Relaxed structures: WMoSeSTe2

In WMoSeSTe2, every W atom was replaced by Zr, Nb or Ta. Each began in the structure of WMoSeSTe2, and the atoms and the lattice relaxed within its symmetry.

ZrMoSeSTe2 (P3m1), held on the lattice of WMoSeSTe2, relaxed in rev-vdW-DF2 (VASP):
{"group": "P3m1", "cell": {"a": 3.383, "c": 13.316}, "sites": [["Mo", "1a", 0, 0, 0.7393], ["S", "1b", "1/3", "2/3", 0.63], ["Se", "1a", 0, 0, 0.1064], ["Te", "1a", 0, 0, 0.4047], ["Te", "1b", "1/3", "2/3", 0.8817], ["Zr", "1b", "1/3", "2/3", 0.2381]]}
